Computed properties of CdHgSSe (Cm)

This crystal was built from Hg2SSe (R3m; itself made from HgS by substitution) by rearranging the S and Se atoms into a pattern of space group R3m, then replacing 50% of the Hg by Cd in an ordered pattern.

Structure relaxed by r2SCAN in the program VASP. Also run on that structure: the hybrid HSE06 (VASP). Relaxed separately: PBEsol (VASP).

Computing times, on virtual CPUs of a shared Intel Xeon server
Method | k-points | One run
r2SCAN (VASP) | 4×4×4 | not given
r2SCAN (GPAW) | 4×4×4 | 8.2 min on 8 CPUs
PBEsol (VASP) | 4×4×4 | not given
TM (VASP) | 4×4×4 | not given
HSE06 (VASP) | 2×2×2 | not given
B3LYP (VASP) | 2×2×2 | not given
One run is the wall time to compute the 12-atom cell from scratch, at fixed geometry with those k-points, plus any analysis of its bands, orbitals and charges, which differs between methods.

Spin-orbit coupling is left out of the properties listed below, though the crystal holds Hg. The formation energy's elemental references include the S8 molecule.

Band gap (eV): r2SCAN gives 0.26, HSE06 gives 0.82, PBEsol gives 0.00
Formation energy (eV/atom): r2SCAN gives −0.481, PBEsol gives −0.375
Volume per atom (Å³): r2SCAN gives 27.51, PBEsol gives 26.85

The r2SCAN gap is so narrow that the bands may be crossed or inverted. The hybrid B3LYP in the program VASP disagrees on the band gap, giving 1.09 eV.

At 0 K, the machine-learned potential PET-OMAD-S finds no imaginary vibration at the zone centre. Its r2SCAN energy of mixing from Hg2SSe and Cd2SSe in the R3m structure is +7 meV/atom.

The crystal is monoclinic (Cm). Its primitive cell in POSCAR format:
CdHgSSe
1.0
6.3985 3.6971 0.0116
6.4023 -3.6928 0.0154
-2.1319 1.2345 -6.9842
S Se Cd Hg
3 3 3 3
Direct
0.664 0.7958 0.3868
0.0026 0.1265 0.3868
0.3333 0.465 0.3899
0.3333 0.9586 0.8826
0.6691 0.2951 0.8859
0.9976 0.6308 0.8859
0.6658 0.6753 0.0224
0.0009 0.0077 0.0224
0.3333 0.8345 0.5019
0.3333 0.3398 0.0219
0.6672 0.167 0.5024
0.9994 0.5009 0.5024